Monoclinic Cu3In2Ag from first principles

This crystal was modelled from Au3In2Sn (C2; itself made from Au5Sn by substitution) by replacing Sn by Ag, then replacing Au by Cu.

Method
Structure relaxed by r2SCAN in the program VASP. Relaxed separately: PBEsol (VASP).

Computing times, on virtual CPUs of a shared Intel Xeon server
Method | k-points | One run
r2SCAN (VASP) | 9×9×8 | 6.3 min on 16 CPUs
PBEsol (VASP) | 9×9×8 | 2.6 min on 4 CPUs
LAK (VASP) | 9×9×8 | 15 min on 8 CPUs
One run is the wall time to compute the 6-atom cell from scratch, at fixed geometry with those k-points, plus any analysis of its bands, orbitals and charges, which differs between methods.

The cell's proportions changed by 55% as it relaxed. The density of states is a broadened average over interpolated bands, and can be 20% or more from the value at the Fermi level itself.

Structure
{"space_group": "C2/m (No. 12)", "abc_angstrom": [8.746, 4.112, 5.591], "angles": [90, 108.52, 90], "sites": [["In", "4i", 0.1493, 0, 0.7959], ["Ag", "2b", 0, 0.5, 0], ["Cu", "4i", 0.1856, 0, 0.3406], ["Cu", "2d", 0, 0.5, 0.5]]}

Properties
Property | r2SCAN | PBEsol
Formation energy (eV/atom) | 0.055 | 0.046
Volume per atom (Å³) | 15.89 | 15.55
Density of states at E_F (states/eV per atom) | 0.24 | 0.25

It has no band gap in r2SCAN. The machine-learned potential MACE-MPA-0 has no result, as it relaxes the crystal to another structure.

Stability
At 0 K, local-orbital PBEsol in the program SIESTA finds no imaginary vibration at the zone centre. In r2SCAN it is unstable against its elements.